Ga3Al3P4Bi2 (Pmm2)

This crystal was built from Ga3Al3P4Sb2 (Pmm2; itself made from GaP by substitution) by replacing Sb by Bi.

Our DFT code relaxed the cell in r2SCAN, with our DFT code's soft PAW datasets, plane waves to 500 eV, Gaussian smearing of 0.02 eV. That geometry also served for the hybrid HSE06 (VASP).

Computing times, on virtual CPUs of a shared AMD EPYC server
Method | k-points | One run
r2SCAN (our DFT code) | 7×2×5 | 92 s on 1 CPU
rSCAN (VASP) | 7×2×5 | not given
TASK (VASP) | 7×2×5 | not given
HSE06 (VASP) | 4×1×3 | not given
DD-RSH-CAM (VASP) | 4×1×3 | not given
One run is the wall time to compute the 12-atom cell from scratch, at fixed geometry with those k-points, plus any analysis of its bands, orbitals and charges, which differs between methods. One run of DD-RSH-CAM (VASP) leaves out the run for its permittivity.

Spin-orbit coupling is left out of the properties listed below, though the crystal holds Bi. The formation energy's elemental references include orthorhombic P. For the thermal conductivity, force constants were fitted to randomly displaced supercells, with k-meshes of their own, for the phonons' Boltzmann equation with three-phonon, four-phonon and isotope scattering. The crystal is perfect, ordered and at its 0 K volume, and conduction and scattering by electrons are left out. With r2SCAN or PBEsol, half of about 90 measured crystals came within a fifth and nine in ten within a factor of 2, not counting the softest and most anharmonic, for which no value is given. A random alloy can conduct several times less than an ordered one, and tens of times less if its masses differ widely. A learned potential lacks long-range dipole forces, and is typically 10 to 25% from DFT.

The crystal is orthorhombic (Pmm2). Its primitive cell in extended XYZ format, in Å:
12
Lattice="4.0543 0 0 0 12.1834 0 0 0 5.7467" pbc="T T T"
Al 2.027 8.328 3.002
Al 0 6.092 5.48
Al 2.027 3.856 3.002
P 2.027 2.069 1.438
P 2.027 10.115 1.438
P 0 8.17 4.303
P 0 4.013 4.303
Ga 0 2.225 0.125
Ga 2.027 0 2.606
Ga 0 9.959 0.125
Bi 0 0 4.323
Bi 2.027 6.092 1.462

Property | Method and value
Band gap (eV) | r2SCAN gives 0.53, HSE06 gives 0.87
Formation energy (eV/atom) | r2SCAN gives −0.353
Volume per atom (Å³) | r2SCAN gives 23.65
Mean lattice thermal conductivity at 300 K (W/(m K)) | r2SCAN gives 15.3

In r2SCAN the gap is direct; the valence edge is mainly Bi p and Ga p; the conduction edge is mainly Ga s and P s. PBEsol in our DFT code disagrees on the band gap, giving 0.15 eV. AM05 in the program VASP disagrees on the band gap, giving 0.18 eV.

At 0 K, r2SCAN finds no imaginary vibration at the zone centre.